Trigonal MgCdO2 from first principles

MgCdO2 was modelled from MgCdSe2 (R3m) by replacing Se by O.

Method
The geometry is from r2SCAN (VASP, 520 eV cutoff) under symmetry constraints. Values from the hybrid HSE06 (VASP) follow a separate relaxation.

Computing times, on virtual CPUs of a shared Intel Xeon server
Method | k-points | One run
r2SCAN (VASP) | 10×10×10 | 1.8 min on 1 CPU
mBJ (VASP) | 10×10×10 | 1.7 min on 1 CPU
DD-r2SCANH (VASP) | 6×6×6 | 3.7 min on 8 CPUs
HSE06 (VASP) | 5×5×5 | 2.1 min on 8 CPUs
RPA@r2SCAN (VASP) | n/a | 39 min on 8 CPUs
One run is the wall time to compute the 4-atom cell from scratch, at fixed geometry with those k-points, plus any analysis of its bands, orbitals and charges, which differs between methods. One run of DD-r2SCANH (VASP) leaves out the run for its permittivity. Semilocal runs correct the energies, forces and stresses of HSE06 (VASP) for a coarse k-mesh, and a single run's time leaves them out. The RPA's time for a cell covers about twenty starts of its program, on the primitive cell and several k-meshes, which count as one run.

A mobility here is the drift mobility that phonons alone allow, with no impurities, defects or alloy disorder; a Hall mobility can be 0.6 to 2 times that. It is from the Boltzmann equation at the r2SCAN geometry, with bands fitted to a separate HSE06 run and spin–orbit coupling added. The phonons and couplings are PBEsol's, as the program for them takes no meta-GGA. The phonons are adjusted to match the speeds of sound and zone-centre vibrations of r2SCAN (VASP), and PBEsol's permittivity is lowered by a rule tuned to measured ones. In tests with r2SCAN the mobility was 0.7 to 1.2 times the highest measured one for the purest crystals (Si, Ge, GaAs and InP). Across 33 crystals this ratio was typically 1.3, as it was with PBEsol, and between 0.8 and 5 in four cases out of five. A change of under about 10% can be numerical. The HSE06 k-mesh is coarse, which can put its gap about 0.05 eV off.

Structure
The crystal is trigonal (R3m). Its primitive cell in fractional coordinates:
a, b, c = 3.373, 3.373, 6.015 Å; α, β, γ = 106.28°, 90°, 120°
Mg 0.999 0.9979 0.9969
O 0.3663 0.7327 0.099
O 0.8853 0.7707 0.656
Cd 0.4953 0.9907 0.486

Stability
At 0 K, r2SCAN finds no imaginary vibration at the zone centre. The RPA's numerical error is about 5 meV per atom in a crystal with a clear gap and 15 in one without, or at times three times that, so it doesn't resolve smaller differences. In RPA@r2SCAN (VASP), at the r2SCAN geometry, this crystal's formation energy from the elements is −2.011 eV/atom.

Properties
Property | r2SCAN | HSE06
Band gap (eV) | 1.18 | 2.18
Formation energy (eV/atom) | −1.991 | −1.829
Volume per atom (Å³) | 14.02 | 14.07
Electron mobility at 300 K (mean over directions), in cm²/(V s) | 201 | n/a

In r2SCAN the gap is direct; the valence edge is mainly O p; the conduction edge is mainly Cd s and O s. The hybrid DD-r2SCANH in the program VASP disagrees on the band gap, giving 2.77 eV.